Relaxed structures: MgZn6O7

The amount of Al in MgZn6O7 was varied, by putting it in place of one Zn atom (site 1 of 3) in cells of 28 and 14 atoms. In each cell the atoms and the lattice relaxed.

MgZn6O7 (I-4m2), relaxed in r2SCAN:
{"group": "I-4m2", "cell": {"a": 3.226, "c": 31.748}, "sites": [["Mg", "2b", 0, 0, 0.5], ["O", "2c", 0, 0.5, 0.25], ["O", "4f", 0, 0.5, 0.1071], ["O", "4f", 0, 0.5, 0.5352], ["O", "4f", 0, 0.5, 0.6785], ["Zn", "4e", 0, 0, 0.0713], ["Zn", "4e", 0, 0, 0.2143], ["Zn", "4e", 0, 0, 0.3572]]}

MgZn6O7 (I-4m2), relaxed in PBEsol:
{"group": "I-4m2", "cell": {"a": 3.226, "c": 31.694}, "sites": [["Mg", "2b", 0, 0, 0.5], ["O", "2c", 0, 0.5, 0.25], ["O", "4f", 0, 0.5, 0.1072], ["O", "4f", 0, 0.5, 0.5355], ["O", "4f", 0, 0.5, 0.6786], ["Zn", "4e", 0, 0, 0.0714], ["Zn", "4e", 0, 0, 0.2143], ["Zn", "4e", 0, 0, 0.3571]]}

Al substituting for Zn (site 1 of 3) in MgZn6O7 (I-4m2), 8.33% Al, relaxed in r2SCAN:
28
Lattice="-3.2249 3.2267 0 -3.2271 -3.2289 0 -1.6136 -1.6145 15.8564" pbc="T T T"
Mg -4.84 -1.616 0.011
O -3.214 -1.615 1.172
O -3.238 1.613 1.172
Zn -3.227 -3.229 2.273
Zn -3.226 -0.001 2.273
O -4.839 -0.133 3.515
O -1.613 0.131 3.515
Al -4.84 -1.616 4.527
Zn -1.614 -1.614 4.532
O -3.357 -1.615 5.528
O -3.095 1.613 5.528
Zn -3.227 -3.229 6.789
Zn -3.226 -0.001 6.789
O -4.839 0.013 7.864
O -1.613 -0.015 7.864
Zn -4.84 -1.616 9.049
Zn -1.614 -1.614 9.071
O -6.447 -1.616 10.173
O -3.232 -1.615 10.173
Zn -3.227 -3.229 11.327
Zn -3.226 -0.001 11.328
O -4.839 -3.23 12.468
O -4.84 -0.001 12.468
Zn -4.84 -1.616 13.595
Zn -1.614 -1.614 13.596
O -6.452 -1.62 14.77
O -3.227 -1.611 14.77
Mg -3.227 -3.229 15.852

Al substituting for Zn (site 1 of 3) in MgZn6O7 (I-4m2), 8.33% Al, relaxed in PBEsol:
28
Lattice="-3.2247 3.2267 0 -3.2259 -3.228 0 -1.6129 -1.614 15.8341" pbc="T T T"
Mg -4.838 -1.615 0.01
O -3.213 -1.614 1.175
O -3.238 1.613 1.175
Zn -3.226 -3.228 2.273
Zn -3.225 -0.001 2.273
O -4.838 -0.125 3.509
O -1.613 0.124 3.509
Al -4.838 -1.615 4.524
Zn -1.613 -1.614 4.528
O -3.348 -1.614 5.53
O -3.102 1.613 5.53
Zn -3.226 -3.228 6.782
Zn -3.225 -0.001 6.782
O -4.838 0.013 7.858
O -1.613 -0.014 7.858
Zn -4.838 -1.615 9.036
Zn -1.613 -1.614 9.058
O -6.445 -1.615 10.158
O -3.232 -1.614 10.158
Zn -3.226 -3.228 11.308
Zn -3.225 -0.001 11.309
O -4.838 -3.229 12.445
O -4.839 0 12.445
Zn -4.838 -1.615 13.571
Zn -1.613 -1.614 13.572
O -6.45 -1.619 14.738
O -3.226 -1.61 14.738
Mg -3.226 -3.228 15.828

Al substituting for Zn (site 1 of 3) in MgZn6O7 (I-4m2), 16.7% Al, relaxed in r2SCAN:
14
Lattice="0 -3.2108 0 -3.2061 0 0 1.6031 -1.6054 -16.1055" pbc="T T T"
O -1.603 -3.211 -14.927
Zn -1.603 -1.605 -13.823
O 0 -1.605 -12.385
Al 0 -3.211 -11.505
O -1.603 -3.211 -10.624
Zn -1.603 -1.605 -9.179
O 0 -1.605 -8.121
Zn 0 -3.211 -6.884
O -1.603 -3.211 -5.762
Zn -1.603 -1.605 -4.595
O 0 -1.605 -3.441
Zn 0 -3.211 -2.306
O -1.603 -3.211 -1.115
Mg -1.603 -1.605 -0.02

Al substituting for Zn (site 1 of 3) in MgZn6O7 (I-4m2), 16.7% Al, relaxed in PBEsol:
14
Lattice="0 -3.2178 0 -3.2125 0 0 1.6063 -1.6089 -16.0129" pbc="T T T"
O -1.606 -3.218 -14.825
Zn -1.606 -1.609 -13.736
O 0 -1.609 -12.324
Al 0 -3.218 -11.436
O -1.606 -3.218 -10.546
Zn -1.606 -1.609 -9.128
O 0 -1.609 -8.079
Zn 0 -3.218 -6.846
O -1.606 -3.218 -5.736
Zn -1.606 -1.609 -4.571
O 0 -1.609 -3.427
Zn 0 -3.218 -2.297
O -1.606 -3.218 -1.114
Mg -1.606 -1.609 -0.019
